Relaxed structures: BaRhSi

Biaxial strain was applied to BaRhSi in the (110) plane. Positive strain is tensile. The atoms and the rest of the lattice relaxed, so that the only stress is the imposed one.

BaRhSi (P213), -1% biaxial strain in the (110) plane, relaxed in r2SCAN (VASP):
{"group": "P2_1", "cell": {"a": 6.649, "b": 6.575, "c": 6.652, "beta": 91.3}, "sites": [["Ba", "2a", 0.1043, 0.8964, 0.6457], ["Ba", "2a", 0.3956, 0.1027, 0.1458], ["Rh", "2a", 0.1538, 0.6556, 0.095], ["Rh", "2a", 0.3435, 0.3452, 0.5958], ["Si", "2a", 0.1018, 0.3994, 0.8488], ["Si", "2a", 0.3988, 0.6007, 0.3521]]}

BaRhSi (P213), -1% biaxial strain in the (110) plane, relaxed in PBEsol (VASP):
{"group": "P2_1", "cell": {"a": 6.581, "b": 6.505, "c": 6.583, "beta": 91.34}, "sites": [["Ba", "2a", 0.1045, 0.8963, 0.6459], ["Ba", "2a", 0.3956, 0.1028, 0.1458], ["Rh", "2a", 0.1554, 0.6577, 0.0927], ["Rh", "2a", 0.3416, 0.3433, 0.5937], ["Si", "2a", 0.1018, 0.3995, 0.8481], ["Si", "2a", 0.3989, 0.6004, 0.3515]]}

BaRhSi (P213), -2% biaxial strain in the (110) plane, relaxed in r2SCAN (VASP):
{"group": "P2_1", "cell": {"a": 6.656, "b": 6.508, "c": 6.673, "beta": 92.66}, "sites": [["Ba", "2a", 0.1057, 0.8964, 0.6448], ["Ba", "2a", 0.3945, 0.1018, 0.1454], ["Rh", "2a", 0.152, 0.6563, 0.0943], ["Rh", "2a", 0.3422, 0.3453, 0.596], ["Si", "2a", 0.1029, 0.3999, 0.8457], ["Si", "2a", 0.3979, 0.6003, 0.3527]]}

BaRhSi (P213), -2% biaxial strain in the (110) plane, relaxed in PBEsol (VASP):
{"group": "P2_1", "cell": {"a": 6.59, "b": 6.439, "c": 6.607, "beta": 92.75}, "sites": [["Ba", "2a", 0.1064, 0.8962, 0.645], ["Ba", "2a", 0.3944, 0.1018, 0.1453], ["Rh", "2a", 0.1528, 0.6587, 0.0917], ["Rh", "2a", 0.3404, 0.3433, 0.5937], ["Si", "2a", 0.1034, 0.4, 0.8445], ["Si", "2a", 0.3977, 0.6, 0.3518]]}

BaRhSi (P213), -3% biaxial strain in the (110) plane, relaxed in r2SCAN (VASP):
{"group": "P2_1", "cell": {"a": 6.663, "b": 6.442, "c": 6.701, "beta": 94.06}, "sites": [["Ba", "2a", 0.1077, 0.8965, 0.6435], ["Ba", "2a", 0.3931, 0.1009, 0.1451], ["Rh", "2a", 0.1492, 0.657, 0.0933], ["Rh", "2a", 0.3415, 0.3451, 0.596], ["Si", "2a", 0.1046, 0.4007, 0.8421], ["Si", "2a", 0.3961, 0.5998, 0.3531]]}

BaRhSi (P213), -3% biaxial strain in the (110) plane, relaxed in PBEsol (VASP):
{"group": "P2_1", "cell": {"a": 6.597, "b": 6.373, "c": 6.646, "beta": 94.23}, "sites": [["Ba", "2a", 0.1097, 0.8963, 0.6435], ["Ba", "2a", 0.3926, 0.1008, 0.1451], ["Rh", "2a", 0.1479, 0.6597, 0.0893], ["Rh", "2a", 0.3407, 0.3431, 0.593], ["Si", "2a", 0.1062, 0.4007, 0.8391], ["Si", "2a", 0.3944, 0.5995, 0.3509]]}

BaRhSi (P213), -3% biaxial strain in the (110) plane, other dimensions held, relaxed in r2SCAN (VASP):
{"group": "P2_1", "cell": {"a": 6.542, "b": 6.442, "c": 6.542, "beta": 91.74}, "sites": [["Ba", "2a", 0.1439, 0.896, 0.3945], ["Ba", "2a", 0.3556, 0.6051, 0.8934], ["Rh", "2a", 0.0922, 0.3415, 0.1556], ["Rh", "2a", 0.4067, 0.1572, 0.6596], ["Si", "2a", 0.1539, 0.099, 0.8995], ["Si", "2a", 0.3505, 0.4011, 0.4003]]}

BaRhSi (P213), -3% biaxial strain in the (110) plane, other dimensions held, relaxed in PBEsol (VASP):
{"group": "P2_1", "cell": {"a": 6.472, "b": 6.373, "c": 6.472, "beta": 91.74}, "sites": [["Ba", "2a", 0.1437, 0.8959, 0.3944], ["Ba", "2a", 0.3556, 0.6053, 0.8929], ["Rh", "2a", 0.089, 0.3384, 0.1574], ["Rh", "2a", 0.4097, 0.1599, 0.6618], ["Si", "2a", 0.155, 0.0987, 0.8993], ["Si", "2a", 0.3492, 0.4017, 0.4004]]}
